Relaxed structures: TiMn2Al

One point defect at a time was put into TiMn2Al: Ti-on-Al antisite; Ti vacancy; Mn-on-Ti antisite. The perfect cell has 32 atoms. Its lattice was held, and the atoms relaxed.

TiMn2Al (Fm-3m), spin-polarized, relaxed in r2SCAN+rVV10 (doubtful):
{"group": "Fm-3m", "cell": {"a": 5.963}, "sites": [["Al", "4b", 0, 0, 0.5], ["Mn", "8c", 0.25, 0.25, 0.25], ["Ti", "4a", 0, 0, 0]]}

A neutral Ti-on-Al antisite in TiMn2Al (Fm-3m), 32-atom cell, spin-polarized, relaxed in r2SCAN (doubtful):
{"group": "Fm-3m", "cell": {"a": 11.975}, "sites": [["Al", "4a", 0, 0, 0], ["Al", "24d", 0, 0.25, 0.25], ["Mn", "32f", 0.1238, 0.1238, 0.3762], ["Mn", "32f", 0.1248, 0.1248, 0.1248], ["Ti", "4b", 0, 0, 0.5], ["Ti", "8c", 0.25, 0.25, 0.25], ["Ti", "24e", 0, 0, 0.2461]]}

A neutral Ti-on-Al antisite in TiMn2Al (Fm-3m), 32-atom cell, spin-polarized, relaxed in PBEsol:
{"group": "Fm-3m", "cell": {"a": 11.759}, "sites": [["Al", "4a", 0, 0, 0], ["Al", "24d", 0, 0.25, 0.25], ["Mn", "32f", 0.123, 0.123, 0.377], ["Mn", "32f", 0.125, 0.125, 0.125], ["Ti", "4b", 0, 0, 0.5], ["Ti", "8c", 0.25, 0.25, 0.25], ["Ti", "24e", 0, 0, 0.2454]]}

A neutral Ti-on-Al antisite in TiMn2Al (Fm-3m), 32-atom cell, spin-polarized, relaxed in r2SCAN+rVV10 (doubtful):
{"group": "Fm-3m", "cell": {"a": 11.926}, "sites": [["Al", "4a", 0, 0, 0], ["Al", "24d", 0, 0.25, 0.25], ["Mn", "32f", 0.1237, 0.1237, 0.3763], ["Mn", "32f", 0.1248, 0.1248, 0.1248], ["Ti", "4b", 0, 0, 0.5], ["Ti", "8c", 0.25, 0.25, 0.25], ["Ti", "24e", 0, 0, 0.2461]]}

A neutral Ti vacancy in TiMn2Al (Fm-3m), 32-atom cell, spin-polarized, relaxed in r2SCAN (doubtful):
{"group": "Fm-3m", "cell": {"a": 11.975}, "sites": [["Al", "8c", 0.25, 0.25, 0.25], ["Al", "24e", 0, 0, 0.2542], ["Mn", "32f", 0.1206, 0.1206, 0.1206], ["Mn", "32f", 0.1249, 0.1249, 0.3751], ["Ti", "4b", 0, 0, 0.5], ["Ti", "24d", 0, 0.25, 0.25]]}

A neutral Ti vacancy in TiMn2Al (Fm-3m), 32-atom cell, spin-polarized, relaxed in PBEsol (doubtful):
{"group": "Fm-3m", "cell": {"a": 11.759}, "sites": [["Al", "8c", 0.25, 0.25, 0.25], ["Al", "24e", 0, 0, 0.2539], ["Mn", "32f", 0.12, 0.12, 0.12], ["Mn", "32f", 0.1251, 0.1251, 0.3749], ["Ti", "4b", 0, 0, 0.5], ["Ti", "24d", 0, 0.25, 0.25]]}

A neutral Ti vacancy in TiMn2Al (Fm-3m), 32-atom cell, spin-polarized, relaxed in r2SCAN+rVV10 (doubtful):
{"group": "Fm-3m", "cell": {"a": 11.926}, "sites": [["Al", "8c", 0.25, 0.25, 0.25], ["Al", "24e", 0, 0, 0.2537], ["Mn", "32f", 0.1206, 0.1206, 0.1206], ["Mn", "32f", 0.1249, 0.1249, 0.3751], ["Ti", "4b", 0, 0, 0.5], ["Ti", "24d", 0, 0.25, 0.25]]}

A neutral Mn-on-Ti antisite in TiMn2Al (Fm-3m), 32-atom cell, spin-polarized, relaxed in r2SCAN (doubtful):
{"group": "Fm-3m", "cell": {"a": 11.975}, "sites": [["Al", "8c", 0.25, 0.25, 0.25], ["Al", "24e", 0, 0, 0.2498], ["Mn", "4a", 0, 0, 0], ["Mn", "32f", 0.1229, 0.1229, 0.1229], ["Mn", "32f", 0.1249, 0.1249, 0.3751], ["Ti", "4b", 0, 0, 0.5], ["Ti", "24d", 0, 0.25, 0.25]]}

A neutral Mn-on-Ti antisite in TiMn2Al (Fm-3m), 32-atom cell, spin-polarized, relaxed in PBEsol:
{"group": "Fm-3m", "cell": {"a": 11.759}, "sites": [["Al", "8c", 0.25, 0.25, 0.25], ["Al", "24e", 0, 0, 0.2502], ["Mn", "4a", 0, 0, 0], ["Mn", "32f", 0.1223, 0.1223, 0.1223], ["Mn", "32f", 0.1249, 0.1249, 0.3751], ["Ti", "4b", 0, 0, 0.5], ["Ti", "24d", 0, 0.25, 0.25]]}

A neutral Mn-on-Ti antisite in TiMn2Al (Fm-3m), 32-atom cell, spin-polarized, relaxed in r2SCAN+rVV10 (doubtful):
{"group": "Fm-3m", "cell": {"a": 11.926}, "sites": [["Al", "8c", 0.25, 0.25, 0.25], ["Al", "24e", 0, 0, 0.2499], ["Mn", "4a", 0, 0, 0], ["Mn", "32f", 0.1229, 0.1229, 0.1229], ["Mn", "32f", 0.125, 0.125, 0.375], ["Ti", "4b", 0, 0, 0.5], ["Ti", "24d", 0, 0.25, 0.25]]}
